Relaxed structures: LaGaAl2O6

In LaGaAl2O6, every Al atom was replaced by B, Sc, In or Bi. Each began in the structure of LaGaAl2O6, and the atoms and the lattice relaxed within its symmetry.

LaGaAl2O6 (R3), relaxed in PBE:
{"group": "R3", "cell": {"a": 5.231, "c": 13.582}, "sites": [["Al", "3a", 0, 0, 0.0064], ["Al", "3a", 0, 0, 0.8023], ["Ga", "3a", 0, 0, 0.4948], ["La", "3a", 0, 0, 0.2559], ["O", "9b", 0.0089, 0.3202, 0.0777], ["O", "9b", 0.1163, 0.7544, 0.5692]]}

LaGaSc2O6 (R3), relaxed in PBE:
{"group": "R3", "cell": {"a": 5.478, "c": 14.233}, "sites": [["Ga", "3a", 0, 0, 0.4977], ["La", "3a", 0, 0, 0.2649], ["O", "9b", 0.0414, 0.3498, 0.077], ["O", "9b", 0.0949, 0.7455, 0.568], ["Sc", "3a", 0, 0, 0.0082], ["Sc", "3a", 0, 0, 0.7942]]}

LaGaSc2O6 (R3), held on the lattice of LaGaAl2O6, relaxed in PBE:
{"group": "R3", "cell": {"a": 5.231, "c": 13.582}, "sites": [["Ga", "3a", 0, 0, 0.497], ["La", "3a", 0, 0, 0.2585], ["O", "9b", 0.0452, 0.352, 0.0779], ["O", "9b", 0.1032, 0.758, 0.5712], ["Sc", "3a", 0, 0, 0.0075], ["Sc", "3a", 0, 0, 0.79]]}
